Crystal record: Cd6SeSTe4 (C222)

This crystal was derived from Zn3STe2 (I-4m2; itself made from ZnTe by substitution) by replacing 50% of the S by Se in an ordered pattern, then replacing Zn by Cd.

How was it computed?
r2SCAN: meta-GGA DFT (VASP), gave the structure
HSE06@PBE: hybrid DFT (GPAW), at the r2SCAN geometry
PBE: plane-wave DFT (VASP), relaxed for itself

Computing times, on virtual CPUs of a shared server
Method | k-points | One run
r2SCAN (VASP) | 4×4×4 | not given
PBE (VASP) | 4×4×4 | not given
MS2 (VASP) | 4×4×4 | not given
HSE06@PBE (GPAW) | 3×3×3 | 4.7 min on 8 CPUs
One run is the wall time to compute the 12-atom cell from scratch, at fixed geometry with those k-points, plus any analysis of its bands, orbitals and charges, which differs between methods.

Spin-orbit coupling is left out of the properties listed below, though the crystal holds Te. The formation energy's elemental references include the S8 molecule.

Where are the atoms?
{"space_group": "C222 (No. 21)", "abc_angstrom": [6.394, 19.002, 6.393], "angles": [90, 90, 90], "sites": [["Se", "2d", 0, 0, 0.5], ["S", "2b", 0, 0.5, 0], ["Cd", "8l", 0.2442, 0.5726, 0.2425], ["Cd", "4k", 0.25, 0.25, 0.2534], ["Te", "4h", 0, 0.3395, 0.5], ["Te", "4g", 0, 0.1618, 0]]}

What does the calculation predict?
Property | Method and value
Band gap (eV) | r2SCAN gives 1.00, HSE06@PBE gives 1.21, PBE gives 0.47
Formation energy (eV/atom) | r2SCAN gives −0.614, PBE gives −0.496
Volume per atom (Å³) | r2SCAN gives 32.37, PBE gives 33.29
Harmonic-mean electron mass (m_e) | r2SCAN gives 0.094, PBE gives 0.053

In r2SCAN the gap is direct; the valence edge is mainly Te p; the conduction edge is mainly Cd s and Te s.

What is known of its stability?
At 0 K, the machine-learned potential PET-MAD-S 1.6+D3(BJ) finds no imaginary vibration in a supercell of 48 atoms.